Relaxed structures: Cu2AlSb

A uniaxial stress strained Cu2AlSb along [001]. Positive strain is tensile. Indices refer to the conventional cell of the ordered crystal (Pmn21). The atoms and the rest of the lattice relaxed, so that the only stress is the imposed one.

Cu2AlSb (Pmn21), relaxed in PBE (VASP):
{"group": "Pmn2_1", "cell": {"a": 4.09, "b": 6.593, "c": 5.039}, "sites": [["Al", "2a", 0, 0.9121, 0.3674], ["Cu", "2a", 0, 0.2313, 0.6425], ["Cu", "2a", 0, 0.8347, 0.8601], ["Sb", "2a", 0, 0.3891, 0.1301]]}

Cu2AlSb (Pmn21), -1.5% uniaxial strain along [001], relaxed in PBE (VASP):
{"group": "Pmn2_1", "cell": {"a": 4.107, "b": 6.655, "c": 4.964}, "sites": [["Al", "2a", 0, 0.9145, 0.3659], ["Cu", "2a", 0, 0.2298, 0.6429], ["Cu", "2a", 0, 0.833, 0.8601], ["Sb", "2a", 0, 0.3882, 0.1311]]}

Cu2AlSb (Pmn21), +1.5% uniaxial strain along [001], relaxed in PBE (VASP):
{"group": "Pmn2_1", "cell": {"a": 4.082, "b": 6.512, "c": 5.115}, "sites": [["Al", "2a", 0, 0.9097, 0.3686], ["Cu", "2a", 0, 0.2328, 0.6423], ["Cu", "2a", 0, 0.8362, 0.8601], ["Sb", "2a", 0, 0.3912, 0.1291]]}

Cu2AlSb (Pmn21), +3% uniaxial strain along [001], relaxed in PBE (VASP):
{"group": "Pmn2_1", "cell": {"a": 4.073, "b": 6.436, "c": 5.19}, "sites": [["Al", "2a", 0, 0.9076, 0.3698], ["Cu", "2a", 0, 0.2337, 0.6423], ["Cu", "2a", 0, 0.8373, 0.8599], ["Sb", "2a", 0, 0.393, 0.128]]}

Cu2AlSb (Pmn21), +3% uniaxial strain along [001], other dimensions held, relaxed in PBE (VASP):
{"group": "Pmn2_1", "cell": {"a": 4.09, "b": 6.593, "c": 5.19}, "sites": [["Al", "2a", 0, 0.9088, 0.3692], ["Cu", "2a", 0, 0.2282, 0.6422], ["Cu", "2a", 0, 0.8367, 0.8601], ["Sb", "2a", 0, 0.3864, 0.1285]]}
